Relaxed structures: HfZr3NbN5

Shear strain was applied to HfZr3NbN5 between [001] and [010]. The strain is the decrease of the right angle between them, in hundredths of a radian. Indices refer to the conventional cell of the ordered crystal (Imm2). Only the atoms relaxed in the strained cells.

HfZr3NbN5 (Imm2), +2.25% shear strain between [001] and [010], relaxed in r2SCAN (VASP):
{"group": "Cm", "cell": {"a": 16.623, "b": 3.2, "c": 4.535, "beta": 104.54}, "sites": [["Hf", "2a", 0.498, 0.5, 0.5014], ["N", "2a", 0.0964, 0.5, 0.5967], ["N", "2a", 0.2011, 0, 0.2004], ["N", "2a", 0.3003, 0.5, 0.7971], ["N", "2a", 0.4037, 0, 0.404], ["N", "2a", 0.4987, 0.5, 0.0018], ["Nb", "2a", 0.3987, 0, 0.899], ["Zr", "2a", 0.0997, 0.5, 0.1], ["Zr", "2a", 0.2004, 0, 0.6998], ["Zr", "2a", 0.3031, 0.5, 0.2997]]}

HfZr3NbN5 (Imm2), +2.25% shear strain between [001] and [010], relaxed in PBEsol (VASP):
{"group": "Cm", "cell": {"a": 16.5, "b": 3.179, "c": 4.504, "beta": 104.55}, "sites": [["Hf", "2a", 0.4984, 0.5, 0.5011], ["N", "2a", 0.097, 0.5, 0.5975], ["N", "2a", 0.2009, 0, 0.2003], ["N", "2a", 0.3013, 0.5, 0.7993], ["N", "2a", 0.4028, 0, 0.4025], ["N", "2a", 0.498, 0.5, 0.0005], ["Nb", "2a", 0.3992, 0, 0.8989], ["Zr", "2a", 0.0995, 0.5, 0.0998], ["Zr", "2a", 0.2004, 0, 0.7], ["Zr", "2a", 0.3025, 0.5, 0.3002]]}

HfZr3NbN5 (Imm2), +4.5% shear strain between [001] and [010], relaxed in r2SCAN (VASP):
{"group": "Cm", "cell": {"a": 16.528, "b": 3.2, "c": 4.536, "beta": 103.33}, "sites": [["Hf", "2a", 0.498, 0.5, 0.5037], ["N", "2a", 0.0964, 0.5, 0.5969], ["N", "2a", 0.2011, 0, 0.1995], ["N", "2a", 0.3003, 0.5, 0.7937], ["N", "2a", 0.4037, 0, 0.4062], ["N", "2a", 0.4987, 0.5, 0.0038], ["Nb", "2a", 0.3987, 0, 0.901], ["Zr", "2a", 0.0996, 0.5, 0.0998], ["Zr", "2a", 0.2005, 0, 0.6992], ["Zr", "2a", 0.3031, 0.5, 0.2962]]}

HfZr3NbN5 (Imm2), +4.5% shear strain between [001] and [010], relaxed in PBEsol (VASP):
{"group": "Cm", "cell": {"a": 16.405, "b": 3.179, "c": 4.505, "beta": 103.35}, "sites": [["Hf", "2a", 0.4983, 0.5, 0.5028], ["N", "2a", 0.097, 0.5, 0.5977], ["N", "2a", 0.2009, 0, 0.1994], ["N", "2a", 0.3013, 0.5, 0.7971], ["N", "2a", 0.4028, 0, 0.4039], ["N", "2a", 0.498, 0.5, 0.0018], ["Nb", "2a", 0.3992, 0, 0.9001], ["Zr", "2a", 0.0994, 0.5, 0.0997], ["Zr", "2a", 0.2005, 0, 0.6995], ["Zr", "2a", 0.3025, 0.5, 0.2978]]}

HfZr3NbN5 (Imm2), +6.75% shear strain between [001] and [010], relaxed in r2SCAN (VASP):
{"group": "Cm", "cell": {"a": 16.433, "b": 3.2, "c": 4.537, "beta": 102.12}, "sites": [["Hf", "2a", 0.4979, 0.5, 0.5071], ["N", "2a", 0.0965, 0.5, 0.5973], ["N", "2a", 0.2011, 0, 0.1986], ["N", "2a", 0.3002, 0.5, 0.7896], ["N", "2a", 0.4038, 0, 0.4077], ["N", "2a", 0.4987, 0.5, 0.0068], ["Nb", "2a", 0.3985, 0, 0.9023], ["Zr", "2a", 0.0995, 0.5, 0.1], ["Zr", "2a", 0.2007, 0, 0.6986], ["Zr", "2a", 0.3033, 0.5, 0.292]]}

HfZr3NbN5 (Imm2), +6.75% shear strain between [001] and [010], relaxed in PBEsol (VASP):
{"group": "Cm", "cell": {"a": 16.311, "b": 3.179, "c": 4.507, "beta": 102.14}, "sites": [["Hf", "2a", 0.4983, 0.5, 0.5054], ["N", "2a", 0.0971, 0.5, 0.5981], ["N", "2a", 0.2008, 0, 0.1986], ["N", "2a", 0.3013, 0.5, 0.7948], ["N", "2a", 0.4028, 0, 0.4043], ["N", "2a", 0.498, 0.5, 0.004], ["Nb", "2a", 0.3992, 0, 0.9006], ["Zr", "2a", 0.0993, 0.5, 0.0999], ["Zr", "2a", 0.2006, 0, 0.699], ["Zr", "2a", 0.3026, 0.5, 0.2952]]}
